Crystal record: CaMnRhP2 (I-4m2)

The starting structure is a calculated one from the Open Quantum Materials Database.

The geometry is from PBEsol (VASP, 500 eV cutoff) under symmetry constraints. Values from the machine-learned potential MACE-MPA-0 and r2SCAN (GPAW) follow a separate relaxation.

Computing times, on virtual CPUs of a shared Intel Xeon server
Method | k-points | One run
PBEsol (VASP) | 11×11×11 | not given
r2SCAN (GPAW) | 11×11×11 | 3.1 min on 8 CPUs
TM (VASP) | 11×11×11 | not given
MACE-MPA-0 | n/a | under 1 s on 1 CPU
PBEsol+DMFT (w2dynamics) | 12×12×12 | not given
One run is the wall time to compute the 5-atom cell from scratch, at fixed geometry with those k-points, plus any analysis of its bands, orbitals and charges, which differs between methods. DMFT's k-points and times are for primitive cells, which can have fewer atoms, and one run covers its bands and all the iterations of its loop.

The properties listed below are for a state with no moment on Mn. The formation energy's elemental references include antiferromagnetic fcc Mn and orthorhombic P. The density of states is a broadened average over interpolated bands, and can be 20% or more from the value at the Fermi level itself.

The crystal is tetragonal (I-4m2). Its primitive cell in POSCAR format:
CaMnRhP2
1.0
0 -3.9372 0
-3.9372 0 0
1.9686 -1.9686 -4.8225
P Ca Mn Rh
2 1 1 1
Direct
0.3695 0.6305 0.261
0.6305 0.3695 0.739
0 0 0
0.25 0.25 0.5
0.75 0.75 0.5

At 0 K, MACE-MPA-0 finds no imaginary vibration in a supercell of 40 atoms.

Property | PBEsol | MACE-MPA-0 | r2SCAN
Formation energy (eV/atom) | −0.964 | −0.920 | n/a
Volume per atom (Å³) | 14.95 | 15.63 | 15.59
Bulk modulus (GPa) | n/a | 87 | n/a
Density of states at E_F (states/eV per atom) | 0.43 | n/a | 0.37

It has no band gap in PBEsol. Dynamical mean-field theory (PBEsol+DMFT in w2dynamics; U = 6 eV and J = 0.76 eV on Mn d; U = 4.5 eV and J = 0.67 eV on Rh d; a static U of 2 eV on P p) describes the paramagnet at 600 K. Such results depend on U and J, and some true Mott insulators stay metals. The paramagnet is a Fermi liquid. It has a mass enhancement of 1.4 and no large unscreened d moment.